Relaxed structures: Hf4Nb2C3N3

One point defect at a time was put into Hf4Nb2C3N3: N vacancy (site 1 of 3); Nb vacancy (next to 4 C and 2 N). The perfect cell has 24 atoms. Its lattice was held, and the atoms relaxed.

A neutral N vacancy (site 1 of 3) in Hf4Nb2C3N3 (Pm), 24-atom cell, relaxed in PBEsol (VASP):
23
Lattice="0 -6.3781 0 5.5387 -3.1891 0.002 0.0028 3.1891 7.7609" pbc="T T T"
N 4.626 -7.964 1.304
N 1.843 -6.378 1.306
N 4.626 -4.792 1.304
N 1.83 -3.189 1.353
Hf 3.68 -6.378 2.649
Hf 0.935 -4.761 2.62
Hf 3.658 -3.189 2.61
Hf 0.935 -1.617 2.62
C 2.77 -4.778 3.893
N 0.007 -3.189 3.856
C 2.77 -1.6 3.893
Nb 4.579 -4.842 5.213
Nb 1.888 -3.189 5.165
Nb 4.579 -1.536 5.213
Nb 1.92 0 5.21
C 3.703 -3.189 6.433
C 0.918 -1.59 6.437
C 3.697 0 6.436
C 0.918 1.59 6.437
Hf 2.769 -4.772 7.728
Hf 0.013 -3.189 7.721
Hf 5.528 -3.189 7.696
Hf 2.769 -1.606 7.728

A neutral Nb vacancy (next to 4 C and 2 N) in Hf4Nb2C3N3 (Pm), 24-atom cell, relaxed in PBEsol (VASP):
23
Lattice="0 -6.3781 0 5.5387 -3.1891 0.002 0.0028 3.1891 7.7609" pbc="T T T"
Hf 2.765 -4.784 0.024
N 4.615 -7.973 1.302
N 1.849 -6.395 1.314
N 4.63 -4.784 1.323
N 1.849 -3.172 1.314
Hf 0.923 -4.784 2.593
Hf 3.71 -6.356 2.706
Hf 3.71 -3.211 2.706
Hf 0.898 -1.595 2.704
N 0.035 -3.249 3.782
N 0.035 0.06 3.782
C 2.714 -4.784 3.869
C 2.769 -1.595 3.91
Nb 1.884 -3.179 5.205
Nb 4.566 -1.595 5.224
Nb 1.884 -0.011 5.205
C 0.922 1.595 6.436
C 3.672 -3.138 6.45
C 0.986 -1.595 6.454
C 3.672 -0.051 6.45
Hf 5.526 -6.36 7.651
Hf 2.797 -4.784 7.67
Hf 5.526 -3.208 7.651
